Crystal record: HfNbSi4 (F222)

HfNbSi4 was built from HfTiSi4 (F222; itself made from TiSi2 by substitution) by replacing Ti by Nb.

PBE: plane-wave DFT (VASP), gave the structure
PET-OMat-S: machine-learned potential, relaxed for itself

Computing times, on virtual CPUs of a shared server
Method | k-points | One run
PBE (VASP) | 9×9×9 | 3.9 min on 1 CPU
PET-OMat-S | n/a | under 1 s on 1 CPU
One run is the wall time to compute the 6-atom cell from scratch, at fixed geometry with those k-points, plus any analysis of its bands, orbitals and charges, which differs between methods.

The density of states is a broadened average over interpolated bands, and can be 20% or more from the value at the Fermi level itself.

{"space_group": "F222 (No. 22)", "abc_angstrom": [4.951, 8.514, 8.778], "angles": [90, 90, 90], "sites": [["Si", "8f", 0, 0.1556, 0], ["Si", "8i", 0.25, 0.0967, 0.25], ["Nb", "4b", 0, 0, 0.5], ["Hf", "4d", 0.25, 0.25, 0.75]]}

Formation energy (eV/atom): PBE gives −0.529, PET-OMat-S gives −0.503
Volume per atom (Å³): PBE gives 15.42, PET-OMat-S gives 15.44
Bulk modulus (GPa): PET-OMat-S gives 150
Density of states at E_F (states/eV per atom): PBE gives 0.23

It has no band gap in PBE, and the states at the Fermi level are mainly Nb d, Hf d and Si p.

At 0 K, PET-OMat-S finds no imaginary vibration in a supercell of 48 atoms.